Relaxed structures: MgCd2As2

In MgCd2As2, every As atom was replaced by P, Sb or Bi. Each began in the structure of MgCd2As2, and the atoms and the lattice relaxed within its symmetry.

MgCd2As2 (P-3m1), relaxed in PBEsol (VASP):
{"group": "P-3m1", "cell": {"a": 4.278, "c": 6.89}, "sites": [["As", "2d", "1/3", "2/3", 0.7874], ["Cd", "2d", "1/3", "2/3", 0.3721], ["Mg", "1a", 0, 0, 0]]}

MgCd2As2 (P-3m1), relaxed in WC (SIESTA):
{"group": "P-3m1", "cell": {"a": 4.295, "c": 6.906}, "sites": [["As", "2d", "1/3", "2/3", 0.7867], ["Cd", "2d", "1/3", "2/3", 0.3722], ["Mg", "1a", 0, 0, 0]]}

MgCd2P2 (P-3m1), relaxed in r2SCAN (VASP):
{"group": "P-3m1", "cell": {"a": 4.182, "c": 6.794}, "sites": [["Cd", "2d", "1/3", "2/3", 0.3634], ["Mg", "1a", 0, 0, 0], ["P", "2d", "1/3", "2/3", 0.7818]]}

MgCd2P2 (P-3m1), relaxed in WC (SIESTA):
{"group": "P-3m1", "cell": {"a": 4.173, "c": 6.735}, "sites": [["Cd", "2d", "1/3", "2/3", 0.3651], ["Mg", "1a", 0, 0, 0], ["P", "2d", "1/3", "2/3", 0.7832]]}

MgCd2Sb2 (P-3m1), relaxed in r2SCAN (VASP):
{"group": "P-3m1", "cell": {"a": 4.56, "c": 7.427}, "sites": [["Cd", "2d", "1/3", "2/3", 0.3805], ["Mg", "1a", 0, 0, 0], ["Sb", "2d", "1/3", "2/3", 0.7841]]}

MgCd2Sb2 (P-3m1), relaxed in PBEsol (VASP):
{"group": "P-3m1", "cell": {"a": 4.522, "c": 7.343}, "sites": [["Cd", "2d", "1/3", "2/3", 0.3818], ["Mg", "1a", 0, 0, 0], ["Sb", "2d", "1/3", "2/3", 0.787]]}

MgCd2Sb2 (P-3m1), relaxed in WC (SIESTA):
{"group": "P-3m1", "cell": {"a": 4.539, "c": 7.378}, "sites": [["Cd", "2d", "1/3", "2/3", 0.3819], ["Mg", "1a", 0, 0, 0], ["Sb", "2d", "1/3", "2/3", 0.7861]]}

MgCd2Bi2 (P-3m1), unstable to distortion according to a learned potential, relaxed in PBEsol (VASP):
{"group": "P-3m1", "cell": {"a": 4.627, "c": 7.503}, "sites": [["Bi", "2d", "1/3", "2/3", 0.7932], ["Cd", "2d", "1/3", "2/3", 0.3887], ["Mg", "1a", 0, 0, 0]]}

MgCd2Bi2 (P-3m1), unstable to distortion according to a learned potential, relaxed in WC (SIESTA):
{"group": "P-3m1", "cell": {"a": 4.644, "c": 7.549}, "sites": [["Bi", "2d", "1/3", "2/3", 0.792], ["Cd", "2d", "1/3", "2/3", 0.3887], ["Mg", "1a", 0, 0, 0]]}

MgCd2Sb2 (P-3m1), held on the lattice of MgCd2As2, relaxed in r2SCAN (VASP):
{"group": "P-3m1", "cell": {"a": 4.301, "c": 6.956}, "sites": [["Cd", "2d", "1/3", "2/3", 0.3843], ["Mg", "1a", 0, 0, 0], ["Sb", "2d", "1/3", "2/3", 0.7965]]}

MgCd2Sb2 (P-3m1), held on the lattice of MgCd2As2, relaxed in PBEsol (VASP):
{"group": "P-3m1", "cell": {"a": 4.281, "c": 6.882}, "sites": [["Cd", "2d", "1/3", "2/3", 0.3847], ["Mg", "1a", 0, 0, 0], ["Sb", "2d", "1/3", "2/3", 0.799]]}

MgCd2Sb2 (P-3m1), held on the lattice of MgCd2As2, relaxed in WC (SIESTA):
{"group": "P-3m1", "cell": {"a": 4.296, "c": 6.9}, "sites": [["Cd", "2d", "1/3", "2/3", 0.3839], ["Mg", "1a", 0, 0, 0], ["Sb", "2d", "1/3", "2/3", 0.7985]]}
